Relaxed structures: ScAlO3

In ScAlO3, one Sc atom in 8 was replaced by Li or Co. All runs used one cell of 40 atoms, in which the atoms and the lattice relaxed.

Li substituting for Sc in ScAlO3 (Pnma), 1 in 8, spin-polarized, relaxed in r2SCAN:
40
Lattice="-5.2381 0 -4.9452 5.2535 0 -4.9615 0 -7.1317 0" pbc="T T T"
O 0.213 -1.783 -9.289
O -1.053 -6.613 -8.429
O -1.053 -4.085 -8.429
Al -2.621 -7.117 -7.416
Al 2.571 -7.099 -7.444
Al -2.621 -3.581 -7.416
Al 2.571 -3.599 -7.444
Li 0.369 -5.349 -7.307
Sc -0.326 -1.783 -7.288
O 2.381 -5.349 -6.882
O -2.863 -5.349 -6.806
O 1.052 -3.092 -6.451
O 1.052 -0.474 -6.451
O 3.652 -3.154 -5.895
O -1.566 -3.112 -5.931
O -1.566 -0.454 -5.931
O 3.652 -0.411 -5.895
O -0.247 -5.349 -5.441
Sc 2.271 -1.783 -5.08
Al 0.012 -3.566 -4.958
Sc -3 -1.783 -5.008
Al 0.012 0 -4.958
Al -5.198 -7.083 -4.945
Sc 2.983 -5.349 -4.931
Al -5.198 -3.615 -4.945
Sc -2.261 -5.349 -4.826
O 0.24 -1.783 -4.341
O -3.561 -6.8 -4.099
O -3.561 -3.898 -4.099
O 1.607 -6.693 -4.006
O 1.607 -4.004 -4.006
O -1.015 -6.718 -3.407
O -1.015 -3.98 -3.407
O 2.909 -1.783 -3.103
O -2.398 -1.783 -3.031
Sc 0.368 -5.349 -2.614
Sc -0.394 -1.783 -2.371
O 1.02 -3.113 -1.553
O 1.02 -0.453 -1.553
O -0.214 -5.349 -0.642

Li substituting for Sc in ScAlO3 (Pnma), 1 in 8, spin-polarized, relaxed in PBEsol:
40
Lattice="-5.2337 0 -4.9394 5.2461 0 -4.9526 0 -7.1288 0" pbc="T T T"
O 0.225 -1.782 -9.268
O -1.051 -6.63 -8.415
O -1.051 -4.063 -8.415
Al -2.612 -7.114 -7.41
Al 2.569 -7.094 -7.431
Al -2.612 -3.579 -7.41
Al 2.569 -3.599 -7.431
Li 0.312 -5.347 -7.311
Sc -0.338 -1.782 -7.28
O -2.865 -5.347 -6.791
O 2.372 -5.347 -6.85
O 1.049 -3.079 -6.443
O 1.049 -0.486 -6.443
O -1.567 -3.101 -5.919
O 3.644 -3.142 -5.884
O -1.567 -0.463 -5.919
O 3.644 -0.422 -5.884
O -0.256 -5.347 -5.455
Sc 2.259 -1.782 -5.077
Al 0.01 -7.12 -4.952
Al 0.01 -3.573 -4.952
Sc -2.998 -1.782 -5.008
Al -5.197 -7.086 -4.932
Sc 2.991 -5.347 -4.902
Al -5.197 -3.607 -4.932
Sc -2.245 -5.347 -4.822
O 0.245 -1.782 -4.322
O -3.549 -6.792 -4.1
O -3.549 -3.901 -4.1
O 1.607 -6.684 -4.002
O 1.607 -4.009 -4.002
O -1.013 -6.709 -3.394
O -1.013 -3.984 -3.394
O 2.9 -1.782 -3.106
O -2.388 -1.782 -3.04
Sc 0.371 -5.347 -2.612
Sc -0.397 -1.782 -2.364
O 1.018 -3.105 -1.552
O 1.018 -0.459 -1.552
O -0.222 -5.347 -0.647

Li substituting for Sc in ScAlO3 (Pnma), 1 in 8, spin-polarized, relaxed in HSE06:
40
Lattice="-5.2188 0 -4.9411 5.2261 0 -4.9489 0 -7.1775 0" pbc="T T T"
O 0.196 -1.794 -9.263
O -1.065 -6.587 -8.416
O -1.065 -4.179 -8.416
Li 0.522 -5.383 -7.68
Al -2.614 -7.158 -7.395
Al 2.549 -7.152 -7.414
Al -2.614 -3.608 -7.395
Al 2.549 -3.614 -7.414
Sc -0.317 -1.794 -7.257
O 2.364 -5.383 -6.872
O -2.857 -5.383 -6.769
O 1.043 -3.106 -6.41
O 1.043 -0.483 -6.41
O 3.638 -3.167 -5.896
O -1.555 -3.131 -5.923
O -1.555 -0.457 -5.923
O 3.638 -0.422 -5.896
O -0.25 -5.383 -5.367
Sc 2.277 -1.794 -5.063
Al -5.194 -7.13 -4.952
Al -5.194 -3.637 -4.952
Sc -2.99 -1.794 -5.011
Sc 2.936 -5.383 -4.922
Al 0.006 -3.524 -4.926
Al 0.006 -0.065 -4.926
Sc -2.326 -5.383 -4.787
O 0.244 -1.794 -4.295
O -3.59 -6.822 -4.058
O -3.59 -3.944 -4.058
O 1.587 -6.727 -3.982
O 1.587 -4.039 -3.982
O -1.015 -6.726 -3.442
O -1.015 -4.041 -3.442
O 2.914 -1.794 -3.096
O -2.38 -1.794 -3.04
Sc 0.367 -5.383 -2.6
Sc -0.389 -1.794 -2.323
O 1.02 -3.128 -1.532
O 1.02 -0.461 -1.532
O -0.221 -5.383 -0.645

Li substituting for Sc in ScAlO3 (Pnma), 1 in 8, spin-polarized, relaxed in HISS:
40
Lattice="-5.1968 0 -4.9272 5.2108 0 -4.942 0 -7.1526 0" pbc="T T T"
O 0.196 -1.788 -9.247
O -1.056 -6.546 -8.393
O -1.056 -4.183 -8.393
Li 0.54 -5.364 -7.687
Al -2.602 -7.129 -7.375
Al 2.547 -7.13 -7.401
Al -2.602 -3.6 -7.375
Al 2.547 -3.599 -7.401
Sc -0.311 -1.788 -7.243
O 2.368 -5.364 -6.872
O -2.844 -5.364 -6.746
O 1.047 -3.093 -6.393
O 1.047 -0.483 -6.393
O 3.629 -3.16 -5.882
O -1.543 -3.123 -5.909
O -1.543 -0.453 -5.909
O 3.629 -0.416 -5.882
O -0.228 -5.364 -5.389
Sc 2.275 -1.788 -5.051
Sc -2.98 -1.788 -4.999
Al -5.174 -7.104 -4.936
Sc 2.925 -5.364 -4.921
Al -5.174 -3.625 -4.936
Al 0.008 -3.501 -4.914
Al 0.008 -0.075 -4.914
Sc -2.308 -5.364 -4.762
O 0.247 -1.788 -4.285
O -3.578 -6.802 -4.046
O 1.577 -6.701 -3.974
O 1.577 -4.028 -3.974
O -3.578 -3.927 -4.046
O -1.011 -6.701 -3.442
O -1.011 -4.028 -3.442
O 2.905 -1.788 -3.086
O -2.371 -1.788 -3.028
Sc 0.363 -5.364 -2.585
Sc -0.39 -1.788 -2.315
O 1.017 -3.12 -1.527
O 1.017 -0.457 -1.527
O -0.221 -5.364 -0.638

Co substituting for Sc in ScAlO3 (Pnma), 1 in 8, spin-polarized, relaxed in r2SCAN:
40
Lattice="-5.1726 0 -4.9071 5.2282 0 -4.966 0 -7.1946 0" pbc="T T T"
O 0.254 -1.799 -9.3
O -0.899 -6.702 -8.305
O -0.899 -4.09 -8.305
Al 2.589 -7.191 -7.44
Co 0.235 -5.396 -7.361
Al -2.55 -3.597 -7.376
Al 2.589 -3.601 -7.44
Al -2.55 0 -7.376
Sc -0.306 -1.799 -7.299
O 2.239 -5.396 -6.889
O -2.773 -5.396 -6.782
O 1.055 -3.126 -6.443
O 1.055 -0.471 -6.443
O 3.628 -3.205 -5.885
O -1.53 -3.138 -5.886
O -1.53 -0.459 -5.886
O 3.628 -0.392 -5.885
O -0.182 -5.396 -5.52
Sc 2.282 -1.799 -5.071
Sc -2.94 -1.799 -5.005
Al -5.143 -7.169 -4.907
Sc 2.978 -5.396 -4.893
Al -5.143 -3.623 -4.907
Al 0.028 -3.573 -4.925
Al 0.028 -0.024 -4.925
Sc -2.227 -5.396 -4.79
O 0.267 -1.799 -4.312
O -3.522 -6.843 -4.067
O -3.522 -3.949 -4.067
O 1.633 -6.744 -4.002
O 1.633 -4.048 -4.002
O -0.994 -6.74 -3.404
O -0.994 -4.052 -3.404
O 2.876 -1.799 -3.098
O -2.355 -1.799 -3.018
Sc 0.392 -5.396 -2.579
Sc -0.356 -1.799 -2.347
O 1.016 -3.158 -1.558
O 1.016 -0.44 -1.558
O -0.238 -5.396 -0.618

Co substituting for Sc in ScAlO3 (Pnma), 1 in 8, spin-polarized, relaxed in PBEsol:
40
Lattice="-5.1692 0 -4.8974 5.2278 0 -4.9595 0 -7.1905 0" pbc="T T T"
O 0.262 -1.798 -9.276
O -0.894 -6.696 -8.289
O -0.894 -4.09 -8.289
Al 2.588 -7.186 -7.43
Al -2.547 -3.595 -7.364
Al 2.588 -3.6 -7.43
Al -2.547 0 -7.364
Co 0.233 -5.393 -7.339
Sc -0.309 -1.798 -7.286
O 2.236 -5.393 -6.871
O -2.776 -5.393 -6.759
O 1.055 -3.116 -6.434
O 1.055 -0.479 -6.434
O 3.625 -3.198 -5.873
O -1.527 -3.126 -5.876
O -1.527 -0.469 -5.876
O 3.625 -0.398 -5.873
O -0.187 -5.393 -5.511
Sc 2.281 -1.798 -5.067
Sc -2.943 -1.798 -4.998
Al -5.14 -7.164 -4.897
Sc 2.982 -5.393 -4.884
Al -5.14 -3.622 -4.897
Al 0.029 -3.568 -4.914
Al 0.029 -0.028 -4.914
Sc -2.22 -5.393 -4.777
O 0.277 -1.798 -4.291
O -3.507 -6.841 -4.074
O -3.507 -3.945 -4.074
O 1.636 -6.731 -4
O 1.636 -4.054 -4
O -0.99 -6.73 -3.393
O -0.99 -4.055 -3.393
O 2.88 -1.798 -3.104
O -2.349 -1.798 -3.02
Sc 0.397 -5.393 -2.578
Sc -0.361 -1.798 -2.336
O 1.012 -3.15 -1.561
O 1.012 -0.446 -1.561
O -0.247 -5.393 -0.627

Co substituting for Sc in ScAlO3 (Pnma), 1 in 8, spin-polarized, relaxed in HSE06:
40
Lattice="-5.1597 0 -4.9001 5.2171 0 -4.961 0 -7.1923 0" pbc="T T T"
O 0.26 -1.798 -9.285
O -0.89 -6.695 -8.291
O -0.89 -4.094 -8.291
Al 2.585 -7.19 -7.432
Co 0.237 -5.394 -7.356
Al -2.543 -3.595 -7.367
Al 2.585 -3.599 -7.432
Al -2.543 -0.001 -7.367
Sc -0.303 -1.798 -7.288
O 2.221 -5.394 -6.881
O -2.771 -5.394 -6.769
O 1.056 -3.121 -6.432
O 1.056 -0.476 -6.432
O 3.62 -3.203 -5.879
O -1.525 -3.131 -5.88
O -1.525 -0.465 -5.88
O 3.62 -0.393 -5.879
O -0.19 -5.394 -5.524
Sc 2.277 -1.798 -5.069
Sc -2.931 -1.798 -4.998
Al -5.131 -7.168 -4.899
Sc 2.969 -5.394 -4.89
Al -5.131 -3.621 -4.899
Al 0.029 -3.573 -4.92
Al 0.029 -0.023 -4.92
Sc -2.221 -5.394 -4.783
O 0.271 -1.798 -4.303
O -3.512 -6.838 -4.06
O -3.512 -3.951 -4.06
O 1.631 -6.736 -3.996
O 1.631 -4.052 -3.996
O -0.991 -6.733 -3.402
O -0.991 -4.056 -3.402
O 2.874 -1.798 -3.1
O -2.343 -1.798 -3.015
Sc 0.392 -5.394 -2.576
Sc -0.351 -1.798 -2.343
O 1.014 -3.153 -1.554
O 1.014 -0.443 -1.554
O -0.244 -5.394 -0.619

Co substituting for Sc in ScAlO3 (Pnma), 1 in 8, spin-polarized, relaxed in HISS:
40
Lattice="-5.1466 0 -4.8878 5.2033 0 -4.948 0 -7.161 0" pbc="T T T"
O 0.256 -1.79 -9.267
O -0.883 -6.665 -8.265
O -0.883 -4.076 -8.265
Al 2.576 -7.159 -7.413
Al 2.576 -3.583 -7.413
Co 0.232 -5.371 -7.338
Al -2.536 -3.58 -7.349
Sc -0.304 -1.79 -7.271
Al -2.536 -0.001 -7.349
O 2.206 -5.371 -6.87
O -2.761 -5.371 -6.757
O 1.054 -3.108 -6.414
O 1.054 -0.472 -6.414
O 3.61 -3.195 -5.862
O -1.522 -3.121 -5.864
O -1.522 -0.46 -5.864
O 3.61 -0.386 -5.862
O -0.189 -5.371 -5.511
Sc 2.267 -1.79 -5.055
Sc -2.926 -1.79 -4.985
Al -5.117 -7.136 -4.886
Sc 2.962 -5.371 -4.884
Al -5.117 -3.605 -4.886
Al 0.029 -3.558 -4.907
Al 0.029 -0.023 -4.907
Sc -2.211 -5.371 -4.772
O 0.268 -1.79 -4.295
O -3.504 -6.812 -4.05
O 1.627 -6.709 -3.985
O 1.627 -4.032 -3.985
O -3.504 -3.93 -4.05
O -0.99 -6.705 -3.393
O -0.99 -4.036 -3.393
O 2.867 -1.79 -3.088
O -2.339 -1.79 -3.003
Sc 0.395 -5.371 -2.568
Sc -0.354 -1.79 -2.338
O 1.012 -3.142 -1.551
O 1.012 -0.438 -1.551
O -0.24 -5.371 -0.613
